Relaxed structures: Hg4Se3Te

One point defect at a time was put into Hg4Se3Te: Se-on-Te antisite; Hg vacancy (site 1 of 3). The perfect cell has 32 atoms. Its lattice was held, and the atoms relaxed.

Hg4Se3Te (Pmn21), relaxed in r2SCAN (VASP):
{"group": "Pmn2_1", "cell": {"a": 8.883, "b": 7.695, "c": 7.288}, "sites": [["Hg", "2a", 0, 0.158, 0.0005], ["Hg", "2a", 0, 0.8179, 0.4836], ["Hg", "4b", 0.2423, 0.6615, 0.9776], ["Se", "2a", 0, 0.8261, 0.1127], ["Se", "4b", 0.2478, 0.3348, 0.1093], ["Te", "2a", 0, 0.1647, 0.6113]]}

Hg4Se3Te (Pmn21), relaxed in PBEsol (Quantum ESPRESSO):
{"group": "Pmn2_1", "cell": {"a": 8.81, "b": 7.632, "c": 7.219}, "sites": [["Hg", "2a", 0, 0.1585, 0.0016], ["Hg", "2a", 0, 0.817, 0.4829], ["Hg", "4b", 0.2414, 0.6607, 0.9778], ["Se", "2a", 0, 0.8265, 0.1124], ["Se", "4b", 0.2479, 0.3346, 0.1092], ["Te", "2a", 0, 0.1647, 0.6109]]}

Hg4Se3Te (Pmn21), relaxed in LDA (SIESTA):
{"group": "Pmn2_1", "cell": {"a": 8.737, "b": 7.572, "c": 6.956}, "sites": [["Hg", "2a", 0, 0.1606, 0.0042], ["Hg", "2a", 0, 0.8179, 0.4867], ["Hg", "4b", 0.2417, 0.6607, 0.9844], ["Se", "2a", 0, 0.8283, 0.107], ["Se", "4b", 0.2481, 0.3342, 0.1051], ["Te", "2a", 0, 0.1646, 0.6052]]}

A neutral Se-on-Te antisite in Hg4Se3Te (Pmn21), 32-atom cell, relaxed in r2SCAN (VASP):
32
Lattice="0 7.6946 7.2882 0 -7.6946 7.2882 8.8831 0 7.2882" pbc="T T T"
Te 0 -1.285 2.859
Hg 0 1.372 3.823
Se 0 -6.388 6.42
Se 2.195 -2.574 6.54
Se 0 1.319 6.523
Te 4.437 1.264 6.469
Hg 0 6.474 7.319
Hg 2.138 -5.12 7.435
Hg 4.471 -1.41 7.411
Hg 0 -1.226 7.397
Hg 2.164 2.638 7.44
Se 2.197 -5.09 10.13
Se 0 -1.261 10.119
Se 4.442 -1.332 10.119
Se 2.234 2.556 10.133
Se 6.686 2.605 10.13
Se 4.441 6.362 10.119
Hg 4.405 -6.446 10.912
Hg 4.478 1.249 10.912
Hg 2.21 -2.534 11.016
Hg 0 1.301 10.986
Hg 6.673 5.161 11.016
Hg 6.587 -2.629 11.139
Hg 2.296 5.066 11.139
Se 2.182 -2.562 13.729
Se 6.701 5.133 13.729
Se 6.689 -2.574 13.828
Te 4.446 1.264 13.757
Hg 6.745 -5.12 14.723
Hg 4.412 -1.41 14.7
Hg 6.719 2.638 14.728
Se 6.649 2.556 17.421

A neutral Se-on-Te antisite in Hg4Se3Te (Pmn21), 32-atom cell, relaxed in PBEsol (Quantum ESPRESSO):
32
Lattice="0 7.6322 7.2188 0 -7.6322 7.2188 8.8099 0 7.2188" pbc="T T T"
Te 0 -1.275 2.837
Hg 0 1.371 3.787
Se 0 -6.339 6.362
Te 4.4 1.253 6.41
Se 2.177 -2.551 6.477
Se 0 1.305 6.462
Hg 0 6.417 7.243
Hg 4.434 -1.406 7.346
Hg 0 -1.221 7.325
Hg 2.114 -5.071 7.363
Hg 2.137 2.621 7.368
Se 2.179 -5.048 10.035
Se 0 -1.251 10.024
Se 4.404 -1.319 10.027
Se 2.214 2.535 10.038
Se 6.631 2.584 10.035
Se 4.406 6.313 10.027
Hg 4.37 -6.39 10.8
Hg 4.44 1.242 10.8
Hg 2.191 -2.515 10.909
Hg 0 1.29 10.886
Hg 6.619 5.117 10.909
Hg 6.525 -2.612 11.029
Hg 2.285 5.02 11.029
Se 2.165 -2.54 13.599
Te 4.41 1.253 13.629
Se 6.645 5.092 13.599
Se 6.633 -2.551 13.696
Hg 6.696 -5.071 14.581
Hg 4.376 -1.406 14.565
Hg 6.673 2.621 14.587
Se 6.596 2.535 17.256

A neutral Se-on-Te antisite in Hg4Se3Te (Pmn21), 32-atom cell, relaxed in LDA (SIESTA):
32
Lattice="0 7.5723 6.9555 0 -7.5723 6.9555 8.7367 0 6.9555" pbc="T T T"
Te 0 -1.26 2.763
Hg 0 1.36 3.614
Se 0 -6.3 6.166
Te 4.367 1.248 6.213
Se 2.161 -2.529 6.269
Se 0 1.288 6.258
Hg 0 6.345 6.948
Hg 4.389 -1.38 7.046
Hg 0 -1.221 7.026
Hg 2.096 -5.027 7.056
Hg 2.121 2.589 7.063
Se 2.167 -5.013 9.701
Se 4.365 -1.301 9.695
Se 0 -1.241 9.691
Se 2.194 2.516 9.705
Se 6.57 2.559 9.701
Se 4.372 6.271 9.695
Hg 4.341 -6.337 10.384
Hg 4.396 1.235 10.384
Hg 2.171 -2.501 10.48
Hg 0 1.277 10.464
Hg 6.566 5.072 10.48
Hg 6.476 -2.582 10.584
Hg 2.26 4.99 10.584
Se 2.155 -2.523 13.136
Se 6.581 5.049 13.136
Se 6.576 -2.529 13.225
Te 4.37 1.248 13.168
Hg 6.641 -5.027 14.012
Hg 4.348 -1.38 14.002
Hg 6.615 2.589 14.019
Se 6.542 2.516 16.66

A neutral Hg vacancy (site 1 of 3) in Hg4Se3Te (Pmn21), 32-atom cell, spin-polarized, relaxed in r2SCAN (VASP):
31
Lattice="0 7.6946 7.2882 0 -7.6946 7.2882 8.8831 0 7.2882" pbc="T T T"
Te 0 -1.267 2.912
Hg 0 1.467 3.924
Se 0 -6.372 6.469
Se 0 1.156 6.543
Te 4.43 1.243 6.497
Se 2.109 -2.515 6.558
Hg 2.181 -5.004 7.406
Hg 4.397 -1.503 7.406
Hg 2.045 2.6 7.361
Hg 0 6.486 7.408
Te 0 -1.252 9.744
Se 2.22 -5.104 10.129
Se 4.451 -1.338 10.126
Se 2.21 2.58 10.105
Se 6.663 2.591 10.129
Se 4.432 6.356 10.126
Hg 4.461 -6.432 10.935
Hg 4.422 1.263 10.935
Hg 2.134 -2.499 11.028
Hg 6.749 5.195 11.028
Hg 0 1.21 11.061
Hg 6.553 -2.655 11.226
Hg 2.33 5.039 11.226
Se 2.182 -2.56 13.745
Se 6.701 5.135 13.745
Se 6.775 -2.515 13.846
Te 4.453 1.243 13.785
Hg 6.838 2.6 14.649
Hg 6.702 -5.004 14.694
Hg 4.486 -1.503 14.694
Se 6.673 2.58 17.393

A neutral Hg vacancy (site 1 of 3) in Hg4Se3Te (Pmn21), 32-atom cell, spin-polarized, relaxed in PBEsol (Quantum ESPRESSO):
31
Lattice="0 7.6322 7.2188 0 -7.6322 7.2188 8.8099 0 7.2188" pbc="T T T"
Te 0 -1.252 2.87
Hg 0 1.445 3.902
Se 0 -6.337 6.387
Te 4.398 1.235 6.443
Se 2.07 -2.482 6.531
Se 0 1.121 6.512
Hg 2.136 -4.972 7.334
Hg 4.368 -1.492 7.342
Hg 2.026 2.577 7.309
Hg 0 6.41 7.294
Te 0 -1.232 9.595
Se 2.19 -5.066 10.036
Se 4.423 -1.327 10.037
Se 2.198 2.576 10.019
Se 6.619 2.566 10.036
Se 4.387 6.305 10.037
Hg 4.418 -6.379 10.822
Hg 4.392 1.253 10.822
Hg 2.127 -2.488 10.898
Hg 0 1.232 10.92
Hg 6.683 5.145 10.898
Hg 6.514 -2.616 11.144
Hg 2.296 5.016 11.144
Se 2.169 -2.552 13.602
Se 6.641 5.08 13.602
Se 6.74 -2.482 13.75
Te 4.412 1.235 13.661
Hg 6.784 2.577 14.527
Hg 6.674 -4.972 14.553
Hg 4.442 -1.492 14.56
Se 6.612 2.576 17.238

A neutral Hg vacancy (site 1 of 3) in Hg4Se3Te (Pmn21), 32-atom cell, spin-polarized, relaxed in LDA (SIESTA):
31
Lattice="0 7.5723 6.9555 0 -7.5723 6.9555 8.7367 0 6.9555" pbc="T T T"
Te 0 -1.249 2.766
Hg 0 1.355 3.791
Se 0 -6.301 6.127
Te 4.383 1.252 6.252
Se 2.049 -2.446 6.388
Se 0 1.084 6.384
Hg 4.366 -1.443 7.024
Hg 2.036 2.553 7.013
Hg 0 6.351 6.964
Hg 2.075 -4.951 7.055
Te 0 -1.234 9.216
Se 2.154 -5.06 9.724
Se 4.411 -1.309 9.705
Se 6.583 2.513 9.724
Se 2.195 2.582 9.698
Se 4.326 6.263 9.705
Hg 4.384 -6.331 10.407
Hg 2.15 -2.495 10.397
Hg 4.353 1.241 10.407
Hg 0 1.255 10.405
Hg 6.587 5.077 10.397
Hg 6.501 -2.56 10.752
Hg 2.236 5.012 10.752
Se 2.14 -2.537 13.08
Se 6.597 5.035 13.08
Te 4.354 1.252 13.207
Se 6.688 -2.446 13.343
Hg 6.661 -4.951 14.01
Hg 4.371 -1.443 13.979
Hg 6.701 2.553 13.968
Se 6.542 2.582 16.653
